Relaxed structures: RuInO4

Films of RuInO4 with (001) faces were cut to different thicknesses. Each has the bulk's composition, and bare surfaces. Indices refer to the conventional cell of the ordered crystal (P2/c). The in-plane lattice was held at the bulk's, and all atoms relaxed.

The (001) surface of RuInO4 (P2/c), 5.2 Å film, spin-polarized, not the ground state, relaxed in HSE06:
12
Lattice="4.7092 0 0 0 5.7268 0 0 0 17.6063" pbc="T T F"
O 0.964 2.637 6.681
O 1.155 5.363 6.766
Ru 1.864 3.902 7.523
In 4.618 1.047 7.632
O 3.423 4.84 8.052
O 2.967 2.131 8.323
O 1.193 3.595 9.283
O 0.737 0.886 9.554
In 4.251 4.679 9.975
Ru 2.296 1.825 10.083
O 3.005 0.363 10.84
O 3.196 3.09 10.925

The (001) surface of RuInO4 (P2/c), 5.2 Å film, spin-polarized, not the ground state, relaxed in PBEsol:
12
Lattice="4.6917 0 0 0 5.7155 0 0 0 17.6063" pbc="T T F"
O 0.92 2.638 6.656
O 1.248 5.362 6.76
Ru 1.881 3.862 7.532
In 4.584 1.008 7.596
O 3.482 4.793 8.033
O 2.917 2.12 8.308
O 1.227 3.595 9.298
O 0.662 0.923 9.573
In 4.252 4.708 10.01
Ru 2.263 1.854 10.074
O 2.896 0.354 10.846
O 3.224 3.078 10.95

The (001) surface of RuInO4 (P2/c), 5.2 Å film, spin-polarized, not the ground state, relaxed in r2SCAN:
12
Lattice="4.72 0 0 0 5.7409 0 0 0 17.6063" pbc="T T F"
O 0.932 2.655 6.67
O 1.2 5.399 6.757
Ru 1.875 3.91 7.52
In 4.613 1.04 7.616
O 3.467 4.841 8.043
O 2.951 2.128 8.31
O 1.218 3.613 9.297
O 0.702 0.9 9.563
In 4.276 4.701 9.99
Ru 2.295 1.831 10.086
O 2.969 0.341 10.849
O 3.237 3.086 10.936

The (001) surface of RuInO4 (P2/c), 7.8 Å film, spin-polarized, not the ground state, relaxed in HSE06:
18
Lattice="4.7092 0 0 0 5.7268 0 0 0 20.2015" pbc="T T F"
O 1.01 2.498 6.706
O 1.073 5.238 6.736
Ru 1.857 3.83 7.516
In 4.514 0.96 7.626
O 3.328 4.831 8.175
O 2.998 2.161 8.438
O 1.017 3.39 9.187
O 0.849 0.633 9.407
Ru 2.011 1.92 10.101
In 4.366 4.678 10.101
O 3.173 0.633 10.794
O 3.005 3.39 11.015
O 1.024 2.161 11.764
O 0.694 4.831 12.027
In 4.217 0.96 12.575
Ru 2.166 3.83 12.685
O 3.013 2.498 13.495
O 2.95 5.238 13.465

The (001) surface of RuInO4 (P2/c), 7.8 Å film, spin-polarized, not the ground state, relaxed in PBEsol (doubtful):
18
Lattice="4.6917 0 0 0 5.7155 0 0 0 20.2015" pbc="T T F"
O 1.068 2.487 6.642
O 1.094 5.223 6.705
Ru 1.864 3.824 7.535
In 4.509 0.977 7.582
O 3.337 4.827 8.154
O 3.023 2.203 8.454
O 1.021 3.369 9.172
O 0.858 0.591 9.376
Ru 2.004 1.898 10.101
In 4.35 4.676 10.101
O 3.15 0.591 10.826
O 2.987 3.369 11.029
O 0.985 2.203 11.747
O 0.671 4.827 12.048
In 4.19 0.977 12.62
Ru 2.143 3.824 12.667
O 2.914 5.223 13.496
O 2.94 2.487 13.559

The (001) surface of RuInO4 (P2/c), 7.8 Å film, spin-polarized, not the ground state, relaxed in r2SCAN:
18
Lattice="4.72 0 0 0 5.7409 0 0 0 20.2015" pbc="T T F"
O 1.016 2.5 6.676
O 1.081 5.26 6.709
Ru 1.864 3.846 7.506
In 4.525 0.971 7.608
O 3.343 4.855 8.169
O 3.015 2.178 8.434
O 1.01 3.385 9.178
O 0.851 0.612 9.395
Ru 2.016 1.913 10.101
In 4.376 4.686 10.101
O 3.181 0.612 10.807
O 3.022 3.385 11.023
O 1.017 2.178 11.767
O 0.689 4.855 12.032
In 4.226 0.971 12.593
Ru 2.167 3.846 12.695
O 3.016 2.5 13.525
O 2.951 5.26 13.493
